Relaxed structures from a DFT study of InGaZnO4 (R3m) with Ge on 25% of the Ga sites (3.1×10²¹ cm⁻³); crystal with Ga and Zn in separate layers, periodic array of neutral dopants, at the undoped r2SCAN lattice

They can include metastable forms, forms that only their symmetry keeps from distorting, and reference structures, such as a clean host or a free molecule. Many lattices were held, and may come from another functional.

A doped cell (Ga3GeIn4Zn4O16), relaxed in r2SCAN on the undoped crystal's lattice:
{"group": "R3m", "cell": {"a": 6.621, "c": 25.765}, "sites": [["Ga", "9b", 0.0019, 0.501, 0.0685], ["Ge", "3a", 0, 0, 0.0686], ["In", "3a", 0, 0, 0.2853], ["In", "9b", 0.0017, 0.5009, 0.2838], ["O", "3a", 0, 0, 0.1433], ["O", "3a", 0, 0, 0.4027], ["O", "3a", 0, 0, 0.5759], ["O", "3a", 0, 0, 0.9948], ["O", "9b", 0.1668, 0.3335, 0.9105], ["O", "9b", 0.1679, 0.3357, 0.4778], ["O", "9b", 0.1682, 0.3364, 0.3267], ["O", "9b", 0.1728, 0.3456, 0.736], ["Zn", "3a", 0, 0, 0.4998], ["Zn", "9b", 0.0023, 0.5011, 0.5012]]}
